Relaxed structures: ScAlO3

In ScAlO3, one Al atom in 8 was replaced by Ge, Cd or Sn. All runs used one cell of 40 atoms, in which the atoms and the lattice relaxed.

Ge substituting for Al in ScAlO3 (R3c), 1 in 8, spin-polarized, relaxed in LDA (VASP):
{"group": "R3", "cell": {"a": 10.127, "c": 13.141}, "sites": [["Al", "3a", 0, 0, 0.148], ["Al", "9b", 0.166, 0.3335, 0.9816], ["Al", "9b", 0.1666, 0.8331, 0.4825], ["Ge", "3a", 0, 0, 0.6452], ["O", "9b", 0.0287, 0.8425, 0.5785], ["O", "9b", 0.0295, 0.3529, 0.581], ["O", "9b", 0.0315, 0.6734, 0.077], ["O", "9b", 0.0333, 0.1738, 0.0775], ["O", "9b", 0.1442, 0.6716, 0.578], ["O", "9b", 0.146, 0.4711, 0.0802], ["O", "9b", 0.16, 0.1324, 0.2434], ["O", "9b", 0.1624, 0.017, 0.7499], ["Sc", "3a", 0, 0, 0.3639], ["Sc", "3a", 0, 0, 0.8659], ["Sc", "9b", 0.0056, 0.5025, 0.8637], ["Sc", "9b", 0.1673, 0.8293, 0.699]]}
